Computed properties of Hf3TaS6TeSe (Cm)

This crystal was modelled from Hf3ZrS6Se2 (C2/m; itself made from HfS2 by substitution) by replacing Zr by Ta, then replacing 50% of the Se by Te in an ordered pattern.

Method
Our DFT code relaxed the cell in r2SCAN+D3(BJ), with our DFT code's soft PAW datasets, plane waves to 500 eV, Gaussian smearing of 0.1 eV. A copy was also relaxed with the hybrid HSE06+D3(BJ) (our DFT code) and rVV10 (our DFT code).

Computing times, on virtual CPUs of a shared Intel Xeon server
Method | k-points | One run
r2SCAN+D3(BJ) (our DFT code) | 5×5×5 | 3.9 min on 1 CPU
rVV10 (our DFT code) | 5×5×5 | 3 min on 1 CPU
r2SCAN+rVV10 (VASP) | 5×5×5 | not given
M11-L (VASP) | 5×5×5 | not given
HSE06+D3(BJ) (our DFT code) | 5×5×5 | 3.6 min on 8 CPUs
MN12-SX (VASP) | 6×6×6 | not given
One run is the wall time to compute the 12-atom cell from scratch, at fixed geometry with those k-points, plus any analysis of its bands, orbitals and charges, which differs between methods. MN12-SX (VASP) takes its exact exchange from every second k-point along each axis.

The formation energy's elemental references include the S8 molecule. HSE06+D3(BJ) (our DFT code): In tests on layered crystals, this functional made a layer's own lattice about 1% too small, and put the layers about 3% too close. HSE06+D3(BJ) tends to make a metal's bands too wide and its moments too large, so a GGA is often nearer to measurement. The density of states is a broadened average over interpolated bands, and can be 20% or more from the value at the Fermi level itself. The k-mesh alone can make changes of about 3% in the density of states, so its trend here is hardly resolved.

Structure
The crystal is monoclinic, Cm (No. 8), with a = 12.309 Å, b = 7.204 Å, c = 6.256 Å, β = 90.3°. Its sites are S 4b (0.1166, 0.259, 0.164), 4b (0.3852, 0.245, 0.834), 2a (0.1216, 0, 0.673), 2a (0.8837, 0, 0.332); Te 2a (0.3490, 0, 0.325); Se 2a (0.6337, 0, 0.673); Ta 2a (0.5012, 0, 0.998); Hf 2a (0.0002, 0, 0.001), 4b (0.0035, 0.244, 0.503).

Properties
Property | r2SCAN+D3(BJ) | HSE06+D3(BJ) | rVV10
Formation energy (eV/atom) | −1.536 | −1.516 | −1.353
Volume per atom (Å³) | 23.11 | 21.60 | 23.61
Density of states within 0.4 eV of E_F (states/eV per atom) | 0.34 | 0.28 | 0.36

It has no band gap in r2SCAN+D3(BJ), and the states at the Fermi level are mainly Ta d and Hf d. It has none in HSE06+D3(BJ) or MN12-SX either.

Stability
At 0 K, r2SCAN+D3(BJ) finds no imaginary vibration at the zone centre.